Relaxed structures: Nb3Al

In Nb3Al, a fraction x of the Al atoms was replaced by Sn. Every composition used one cell of 8 atoms with 2 of these sites, and the atoms and the lattice relaxed.

Nb3Al (Pm-3n), relaxed in SCAN (VASP):
{"group": "Pm-3n", "cell": {"a": 5.166}, "sites": [["Al", "2a", 0, 0, 0], ["Nb", "6c", 0, 0.5, 0.25]]}

Nb6AlSn (Pm-3), relaxed in SCAN (VASP):
{"group": "Pm-3", "cell": {"a": 5.226}, "sites": [["Al", "1b", 0.5, 0.5, 0.5], ["Nb", "6f", 0, 0.5, 0.258], ["Sn", "1a", 0, 0, 0]]}

Nb3Sn (Pm-3n), relaxed in SCAN (VASP):
{"group": "Pm-3n", "cell": {"a": 5.285}, "sites": [["Nb", "6c", 0, 0.5, 0.25], ["Sn", "2a", 0, 0, 0]]}
